LiHgCl3 (C2/m)

This crystal was modelled from LiCdI3 (C2/m) by replacing Cd by Hg, then replacing I by Cl.

r2SCAN+D3(BJ): meta-GGA DFT (our DFT code), gave the structure
HSE06+D3(BJ): hybrid DFT (our DFT code), relaxed for itself
rVV10: plane-wave DFT (our DFT code), relaxed for itself

Computing times, on virtual CPUs of a shared AMD EPYC server
Method | k-points | One run
r2SCAN+D3(BJ) (our DFT code) | 7×7×3 | 73 s on 1 CPU
r2SCAN+D3(BJ) (GPAW) | 7×7×3 | not given
rVV10 (our DFT code) | 7×7×3 | 39 s on 1 CPU
r2SCAN (GPAW) | 7×7×3 | not given
mTASK (VASP) | 7×7×3 | not given
HSE06+D3(BJ) (our DFT code) | 4×4×2 | 68 s on 1 CPU
One run is the wall time to compute the 10-atom cell from scratch, at fixed geometry with those k-points, plus any analysis of its bands, orbitals and charges, which differs between methods. Semilocal runs correct the energies, forces and stresses of HSE06+D3(BJ) (our DFT code) for a coarse k-mesh, and a single run's time leaves them out.

A machine-learned potential finds that this structure, once disturbed, distorts and gains at least 40 meV per atom. Spin-orbit coupling is left out of the properties listed below, though the crystal holds Hg. HSE06+D3(BJ) (our DFT code): In tests on layered crystals, this functional made a layer's own lattice about 1% too small, and put the layers about 3% too close. The HSE06+D3(BJ) k-mesh is coarse, which can put its gap about 0.05 eV off.

The crystal is monoclinic (C2/m). Its primitive cell in extended XYZ format, in Å:
10
Lattice="6.3366 -1.8629 0.2355 6.3366 1.8629 0.2355 -0.3323 0 10.2898" pbc="T T T"
Li 1.899 0 4.342
Li 10.442 0 6.419
Hg 5.562 0 2.135
Hg 6.779 0 8.626
Cl 1.425 0 9.758
Cl 10.916 0 1.003
Cl 4.311 0 4.442
Cl 8.03 0 6.319
Cl 4.487 0 7.797
Cl 7.854 0 2.964

Li has 5 Cl at 2.41 to 2.56 Å; Hg has 4 Cl at 2.44 to 2.62 Å.

Property | r2SCAN+D3(BJ) | HSE06+D3(BJ) | rVV10
Band gap (eV) | 2.75 | 3.69 | 1.96
Formation energy (eV/atom) | −1.277 | −1.237 | −1.196
Volume per atom (Å³) | 24.32 | 23.95 | 24.63
Harmonic-mean electron mass (m_e) | 0.527 | 0.503 | 0.460
Harmonic-mean hole mass (m_e) | n/a | 1.45 | 1.52
Highest TO phonon at Γ (cm⁻¹) | 318 | 327 | 307

In r2SCAN+D3(BJ) the gap is nearly direct; the valence edge is mainly Cl p; the conduction edge is mainly Hg s and Cl p. mTASK in the program VASP disagrees on the harmonic-mean electron mass, giving 0.835 m_e.

At 0 K, r2SCAN+D3(BJ) finds a vibration that is very soft or unstable.